Trigonal CrMoO4 from first principles

This crystal was built from CrS2 (R3m) by replacing S by O, then making a 1 + 1 superlattice of Cr and Mo (0001) planes.

Structure relaxed by r2SCAN+rVV10 in the program VASP. Relaxed separately: rev-vdW-DF2 (VASP).

Computing times, on virtual CPUs of a shared Intel Xeon server
Method | k-points | One run
r2SCAN+rVV10 (VASP) | 16×16×16 | not given
rev-vdW-DF2 (VASP) | 16×16×16 | not given
LAK (VASP) | 16×16×16 | not given
MS0 (VASP) | 16×16×16 | not given
HSE06 (VASP) | 9×9×9 | not given
PBEsol+DMFT (w2dynamics) | 14×14×14 | 10 min on 8 CPUs
One run is the wall time to compute the 6-atom cell from scratch, at fixed geometry with those k-points, plus any analysis of its bands, orbitals and charges, which differs between methods. DMFT's k-points and times are for primitive cells, which can have fewer atoms, and one run covers its bands and all the iterations of its loop.

The properties listed below are for a state with no moment on Cr. Optical values are for the mean permittivity over polarisations, from direct transitions, broadened by 0.1 eV or more, and lack excitons, local fields and phonons. They have a k-mesh of their own (26×26×26), which can leave them a few per cent off. In tests on known crystals, the index and extinction at 193 nm were typically 0.1 off, and at times 0.6. The density of states is a broadened average over interpolated bands, and can be 20% or more from the value at the Fermi level itself.

The crystal is trigonal (R3m). Its primitive cell in fractional coordinates:
a, b, c = 2.728, 2.728, 9.804 Å; α, β, γ = 98°, 90°, 60°
O 0.376 0.248 0.872
O 0.8722 0.2557 0.3835
O 0.7946 0.4108 0.6162
O 0.2906 0.4187 0.1281
Mo 0 0 0.0001
Cr 0.5 0.9999 0.4998

Formation energy (eV/atom): r2SCAN+rVV10 gives −1.888, rev-vdW-DF2 gives −1.943
Volume per atom (Å³): r2SCAN+rVV10 gives 10.40, rev-vdW-DF2 gives 10.57
Reflectance at 589 nm (%): r2SCAN+rVV10 gives 42.6, rev-vdW-DF2 gives 45.4
Refractive index at 589 nm: r2SCAN+rVV10 gives 3.35, rev-vdW-DF2 gives 3.27
Extinction coefficient at 193 nm: r2SCAN+rVV10 gives 1.41, rev-vdW-DF2 gives 2.35
Density of states within 0.4 eV of E_F (states/eV per atom): r2SCAN+rVV10 gives 0.13, rev-vdW-DF2 gives 0.14

It has no band gap in r2SCAN+rVV10, and the states at the Fermi level are mainly Cr d. Dynamical mean-field theory (PBEsol+DMFT in w2dynamics; U = 5.7 eV and J = 0.7 eV on Cr d; a static U of 8 eV on O p) describes the paramagnet at 600 K. Such results depend on U and J, and some true Mott insulators stay metals. The paramagnet is a Fermi liquid. It has a mass enhancement of 1.4 and no large unscreened d moment.